Orthorhombic HgZn3SeTeS2 from first principles

This crystal was modelled from HgZn3SeTe3 (Pmm2; itself made from ZnTe by substitution) by replacing 66.7% of the Te by S in an ordered pattern.

How was it computed?
Structure relaxed by HSE06 in our DFT code. Relaxed separately: r2SCAN (our DFT code) and the machine-learned potential PET-OMat-S.

Computing times, on virtual CPUs of a shared AMD EPYC server
Method | k-points | One run
HSE06 (our DFT code) | 6×3×4 | 71 s on 2 CPUs
r2SCAN (our DFT code) | 6×3×4 | 56 s on 1 CPU
rMGGAC (VASP) | 6×3×4 | not given
LAK (VASP) | 6×3×4 | not given
RS-DDH (VASP) | 3×2×2 | not given
PET-OMat-S | n/a | under 1 s on 1 CPU
One run is the wall time to compute the 8-atom cell from scratch, at fixed geometry with those k-points, plus any analysis of its bands, orbitals and charges, which differs between methods. One run of RS-DDH (VASP) leaves out the run for its permittivity.

Spin-orbit coupling is left out of the properties listed below, though the crystal holds Hg and Te. The formation energy's elemental references include the S8 molecule. A review of the runs doubts the band gap from WC (ABINIT), as the result may owe much to the strain of another method's geometry.

Where are the atoms?
data_HgZn3SeTeS2
_symmetry_space_group_name_H-M 'Pmm2'
_symmetry_Int_Tables_number 25
_cell_length_a 4.067
_cell_length_b 8.257
_cell_length_c 5.756
_cell_angle_alpha 90
_cell_angle_beta 90
_cell_angle_gamma 90
loop_
_atom_site_label
_atom_site_fract_x
_atom_site_fract_y
_atom_site_fract_z
Zn1 0 0 0.4939
Zn2 0.5 0.227 0.0199
Se1 0.5 0 0.7418
S1 0 0.2266 0.2401
Te1 0.5 0.5 0.786
Hg1 0 0.5 0.4583

What does the calculation predict?
Property | HSE06 | r2SCAN | PET-OMat-S
Band gap (eV) | 0.94 | 0.47 | n/a
Formation energy (eV/atom) | −0.674 | −0.656 | −0.529
Volume per atom (Å³) | 24.16 | 23.84 | 24.73
Bulk modulus (GPa) | n/a | n/a | 52

In HSE06 the gap is nearly direct. WC in the program ABINIT disagrees on the band gap, giving 0.00 eV. PBEsol in our DFT code disagrees on the band gap, giving 0.06 eV.

What is known of its stability?
At 0 K, HSE06 finds no imaginary vibration at the zone centre. Its HSE06 energy of mixing from HgZn3SeTe3 and HgZn3SeS3 in the Pmm2 structure is +21 meV/atom.